Relaxed structures: GeSiO4

In GeSiO4, every Ge atom was replaced by Ti, Zr, Hf or Pb. Each began in the structure of GeSiO4, and the atoms and the lattice relaxed within its symmetry.

TiSiO4 (Pmc21), relaxed in PBE (VASP) (doubtful):
{"group": "Pmc2_1", "cell": {"a": 5.659, "b": 7.75, "c": 5.337}, "sites": [["O", "2a", 0, 0.0638, 0.3893], ["O", "2b", 0.5, 0.4813, 0.0595], ["O", "4c", 0.2644, 0.2616, 0.7744], ["Si", "2b", 0.5, 0.3825, 0.791], ["Ti", "2a", 0, 0.1368, 0.7115]]}

PbSiO4 (P21), relaxed in PBE (VASP):
{"group": "P2_1", "cell": {"a": 5.267, "b": 4.577, "c": 8.204, "beta": 90.27}, "sites": [["O", "2a", 0.0274, 0.2542, 0.099], ["O", "2a", 0.1167, 0.261, 0.6249], ["O", "2a", 0.4484, 0.7383, 0.2195], ["O", "2a", 0.4752, 0.6696, 0.5615], ["Pb", "2a", 0.0652, 0.7498, 0.1519], ["Si", "2a", 0.4218, 0.3271, 0.6049]]}

TiSiO4 (P21), held on the lattice of GeSiO4, relaxed in PBE (VASP):
{"group": "P2_1", "cell": {"a": 5.079, "b": 5.116, "c": 7.144, "beta": 90.27}, "sites": [["O", "2a", 0.0332, 0.8362, 0.0832], ["O", "2a", 0.1175, 0.7777, 0.6622], ["O", "2a", 0.4113, 0.2627, 0.19], ["O", "2a", 0.4775, 0.1207, 0.5492], ["Si", "2a", 0.4283, 0.8203, 0.6152], ["Ti", "2a", 0.0719, 0.1824, 0.1338]]}
